Relaxed structures: Ta3Nb

One point defect at a time was put into Ta3Nb: Nb-on-Ta antisite (next to 4 Nb and 4 Ta); Ta vacancy (next to 8 Ta); Ta-on-Nb antisite. The perfect cell has 32 atoms. Its lattice was held, and the atoms relaxed.

A neutral Nb-on-Ta antisite (next to 4 Nb and 4 Ta) in Ta3Nb (Fm-3m), 32-atom cell, relaxed in PBEsol (VASP):
{"group": "F-43m", "cell": {"a": 13.115}, "sites": [["Nb", "4a", 0, 0, 0], ["Nb", "16e", 0.1245, 0.1245, 0.8755], ["Nb", "16e", 0.1253, 0.1253, 0.3747], ["Ta", "4b", 0, 0, 0.5], ["Ta", "4c", 0.25, 0.25, 0.25], ["Ta", "4d", 0.25, 0.25, 0.75], ["Ta", "16e", 0.1245, 0.1245, 0.1245], ["Ta", "16e", 0.1252, 0.1252, 0.6252], ["Ta", "24f", 0, 0, 0.2515], ["Ta", "24g", 0, 0.25, 0.25]]}

A neutral Ta vacancy (next to 8 Ta) in Ta3Nb (Fm-3m), 32-atom cell, relaxed in PBEsol (VASP):
{"group": "Fm-3m", "cell": {"a": 13.115}, "sites": [["Nb", "8c", 0.25, 0.25, 0.25], ["Nb", "24e", 0, 0, 0.2568], ["Ta", "4b", 0, 0, 0.5], ["Ta", "24d", 0, 0.25, 0.25], ["Ta", "32f", 0.1191, 0.1191, 0.1191], ["Ta", "32f", 0.1274, 0.1274, 0.3726]]}

A neutral Ta-on-Nb antisite in Ta3Nb (Fm-3m), 32-atom cell, relaxed in PBEsol (VASP):
{"group": "Fm-3m", "cell": {"a": 13.115}, "sites": [["Nb", "4a", 0, 0, 0], ["Nb", "24d", 0, 0.25, 0.25], ["Ta", "4b", 0, 0, 0.5], ["Ta", "8c", 0.25, 0.25, 0.25], ["Ta", "24e", 0, 0, 0.2512], ["Ta", "32f", 0.1248, 0.1248, 0.1248], ["Ta", "32f", 0.1254, 0.1254, 0.3746]]}
